Ni8AgSn3 (P-6m2)

Ni8AgSn3 was derived from Ni8AgIn3 (P-6m2; itself made from Ni2In by substitution) by replacing In by Sn.

Structure relaxed by PBEsol in the program VASP. Also run on that structure: HLE17 (VASP). Relaxed separately: the machine-learned potential PET-OMat-S.

Computing times, on virtual CPUs of a shared Intel Xeon server
Method | k-points | One run
PBEsol (VASP) | 8×8×3 | 2.1 min on 2 CPUs
r2SCAN (VASP) | 8×8×3 | 4.2 min on 4 CPUs
HLE17 (VASP) | 8×8×3 | 4.8 min on 4 CPUs
PET-OMat-S | n/a | under 1 s on 1 CPU
One run is the wall time to compute the 12-atom cell from scratch, at fixed geometry with those k-points, plus any analysis of its bands, orbitals and charges, which differs between methods.

A machine-learned potential finds that this structure, once disturbed, distorts and gains at least 28 meV per atom. The properties listed below are for a state with no moment on Ni. HLE17 is the meta-GGA TPSS with its exchange raised by a quarter and its correlation halved, for band gaps. The density of states is a broadened average over interpolated bands, and can be 20% or more from the value at the Fermi level itself.

{"space_group": "P-6m2 (No. 187)", "abc_angstrom": [4.224, 4.224, 10.288], "angles": [90, 90, 120], "sites": [["Ni", "2i", 0.6667, 0.3333, 0.1263], ["Ni", "2i", 0.6667, 0.3333, 0.3782], ["Ni", "1c", 0.3333, 0.6667, 0], ["Ni", "2g", 0, 0, 0.2498], ["Ni", "1d", 0.3333, 0.6667, 0.5], ["Ag", "1b", 0, 0, 0.5], ["Sn", "2h", 0.3333, 0.6667, 0.256], ["Sn", "1a", 0, 0, 0]]}

Method | Formation energy (eV/atom) | Volume per atom (Å³) | Bulk modulus (GPa) | Density of states within 0.4 eV of E_F (states/eV per atom)
PBEsol | −0.081 | 13.25 | n/a | 0.75
PET-OMat-S | −0.041 | 13.78 | 150 | n/a
HLE17 | n/a | n/a | n/a | 0.59

It has no band gap in PBEsol, and the states at the Fermi level are mainly Ni d.

At 0 K, PET-OMat-S finds it unstable, with imaginary vibration at the zone centre (down to 50i cm⁻¹).